Relaxed structures: CsAs4F13

One point defect at a time was put into CsAs4F13: F vacancy (site 2 of 4); F vacancy (site 4 of 4); As interstitial. The perfect cell has 36 atoms. Its lattice was held, and the atoms relaxed.

CsAs4F13 (I-4), relaxed in PBEsol:
{"group": "I-4", "cell": {"a": 9.572, "c": 6.692}, "sites": [["As", "8g", 0.0152, 0.3068, 0.5172], ["Cs", "2a", 0, 0, 0], ["F", "2d", 0, 0.5, 0.75], ["F", "8g", 0.0791, 0.1667, 0.3633], ["F", "8g", 0.081, 0.6462, 0.0779], ["F", "8g", 0.1154, 0.243, 0.7176]]}

A neutral F vacancy (site 2 of 4) in CsAs4F13 (I-4), 36-atom cell, spin-polarized, relaxed in PBEsol:
35
Lattice="0 0 -6.6917 0 9.5716 0 9.5716 0 0" pbc="T T T"
As 4.573 1.824 -6.55
As 4.956 7.702 -6.592
F 0.821 6.294 -6.165
F 8.814 3.416 -6.135
F 6.384 4.02 -5.776
F 3.2 5.589 -5.751
F 5.933 7.099 -5.263
F 3.724 2.465 -5.153
F 4.8 9.526 -5.036
F 7.25 1.077 -4.842
F 0.744 1.606 -4.28
F 8.866 7.978 -4.282
F 1.401 4.019 -3.859
F 8.18 5.573 -3.846
As 2.882 9.284 -3.586
As 6.636 0.156 -3.475
Cs 4.8 4.737 -3.326
As 0.14 2.938 -3.249
As 9.44 6.647 -3.213
F 5.586 1.437 -2.868
F 4.011 8.132 -2.833
F 7.994 0.778 -2.465
F 1.544 8.709 -2.494
F 1.077 2.329 -1.896
F 8.462 7.287 -1.902
F 0.016 4.844 -1.615
F 7.15 3.688 -1.443
F 2.492 5.897 -1.446
F 3.945 3.175 -0.866
F 5.561 6.362 -0.932
F 6.189 8.786 -0.556
F 3.245 0.781 -0.375
As 7.728 4.655 -0.094
As 1.844 4.985 -0.092
Cs 9.57 0.027 -0.047

A neutral F vacancy (site 4 of 4) in CsAs4F13 (I-4), 36-atom cell, spin-polarized, relaxed in PBEsol:
35
Lattice="0 0 -6.6917 0 9.5716 0 9.5716 0 0" pbc="T T T"
Cs 0.017 -0.001 -6.667
As 4.676 1.864 -6.584
As 4.914 7.778 -6.582
As 2.09 4.93 -6.516
F 8.77 3.323 -6.309
F 0.811 6.082 -6.059
F 6.393 4.036 -5.78
F 3.765 2.468 -5.203
F 5.818 7.139 -5.216
F 4.786 9.556 -5.145
F 7.286 1.082 -4.784
F 2.329 8.406 -4.775
F 0.854 1.587 -4.252
F 8.779 8.043 -4.209
F 8.037 5.647 -3.989
F 1.433 4.03 -3.909
As 2.933 9.419 -3.466
As 6.692 0.112 -3.444
As 0.153 2.959 -3.282
Cs 4.788 4.819 -3.329
As 9.332 6.591 -3.239
F 5.57 1.349 -2.846
F 4.041 8.186 -2.837
F 7.99 0.746 -2.397
F 1.635 8.829 -2.394
F 1.058 2.404 -1.89
F 9.374 4.779 -1.939
F 8.386 7.207 -1.886
F 6.99 3.664 -1.487
F 2.541 5.823 -1.284
F 4.058 3.261 -0.859
F 5.508 6.378 -0.877
F 3.38 0.852 -0.546
F 6.204 8.787 -0.546
As 7.705 4.61 -0.185
